Computed properties of K3PCl6 (Fm-3m)

This crystal was built from Rb3AsCl6 (Fm-3m) by replacing As by Sc, then replacing Rb by K, then replacing Sc by P.

How was it computed?
VASP relaxed the cell in r2SCAN, with PBE PAW potentials (P, Cl, K_sv), a 450 eV cutoff, Gaussian smearing of 0.02 eV. That geometry also served for the hybrid HSE06 (Quantum ESPRESSO). A copy was also relaxed with PBEsol (VASP).

Computing times, on virtual CPUs of a shared AMD EPYC server
Method | k-points | One run
r2SCAN (VASP) | 4×4×4 | not given
r2SCAN (GPAW) | 4×4×4 | 4.5 min on 2 CPUs
PBEsol (VASP) | 4×4×4 | not given
rSCAN (GPAW) | 4×4×4 | 6.4 min on 2 CPUs
HSE06 (Quantum ESPRESSO) | 2×2×2 | not given
One run is the wall time to compute the 10-atom cell from scratch, at fixed geometry with those k-points, plus any analysis of its bands, orbitals and charges, which differs between methods.

A machine-learned potential finds that this structure, once disturbed, distorts and gains at least 54 meV per atom. The formation energy's elemental references include orthorhombic P.

Where are the atoms?
The crystal is cubic (Fm-3m). Its primitive cell in POSCAR format:
K3PCl6
1.0
0 5.3091 5.3091
5.3091 0 5.3091
5.3091 5.3091 0
Cl P K
6 1 3
Direct
0.7736 0.2264 0.2264
0.2264 0.2264 0.7736
0.2264 0.7736 0.7736
0.2264 0.7736 0.2264
0.7736 0.2264 0.7736
0.7736 0.7736 0.2264
0 0 0
0.75 0.75 0.75
0.25 0.25 0.25
0.5 0.5 0.5

What is known of its stability?
At 0 K, PBEsol finds it unstable, with imaginary vibration at the zone centre (down to 65i cm⁻¹).

What does the calculation predict?
Property | Method and value
Band gap (eV) | r2SCAN gives 3.24, HSE06 gives 3.85, PBEsol gives 2.92
Formation energy (eV/atom) | r2SCAN gives −1.507, PBEsol gives −1.377
Volume per atom (Å³) | r2SCAN gives 29.93, PBEsol gives 29.36
Harmonic-mean electron mass (m_e) | r2SCAN gives 0.665, PBEsol gives 0.598
Harmonic-mean hole mass (m_e) | r2SCAN gives 1.50, PBEsol gives 1.35

In r2SCAN the gap is direct; the valence edge is mainly Cl p and P s; the conduction edge is mainly P p and Cl p.